Hexagonal Zr6BSn2 from first principles

Zr6BSn2 was modelled from Ti6BSn2 (P-62m; itself made from Ni6BSi2 by substitution) by replacing Ti by Zr.

Structure relaxed by PBE in the program VASP. Also run on that structure: LAK (VASP). Relaxed separately: the machine-learned potential PET-OMat-S.

Computing times, on virtual CPUs of a shared server
Method | k-points | One run
PBE (VASP) | 6×6×10 | 4.7 min on 2 CPUs
LAK (VASP) | 6×6×10 | 5.8 min on 6 CPUs
PET-OMat-S | n/a | under 1 s on 1 CPU
One run is the wall time to compute the 9-atom cell from scratch, at fixed geometry with those k-points, plus any analysis of its bands, orbitals and charges, which differs between methods.

The density of states is a broadened average over interpolated bands, and can be 20% or more from the value at the Fermi level itself. The orbitals' densities at the program's own Fermi level add up to more than the PBE density of states. Two such values in three are over 10% too low, and some by half.

{"space_group": "P-62m (No. 189)", "abc_angstrom": [7.675, 7.675, 3.693], "angles": [90, 90, 120], "sites": [["B", "1b", 0, 0, 0.5], ["Zr", "3f", 0, 0.77, 0], ["Zr", "3g", 0, 0.3883, 0.5], ["Sn", "2c", 0.3333, 0.6667, 0]]}

Property | Method and value
Formation energy (eV/atom) | PBE gives −0.486, PET-OMat-S gives −0.474
Volume per atom (Å³) | PBE gives 20.93, PET-OMat-S gives 20.92
Bulk modulus (GPa) | PET-OMat-S gives 110
Density of states at E_F (states/eV per atom) | PBE gives 0.66, LAK gives 0.49

It has no band gap in PBE, and the states at the Fermi level are mainly Zr d.

At 0 K, PET-OMat-S finds no imaginary vibration in a supercell of 18 atoms.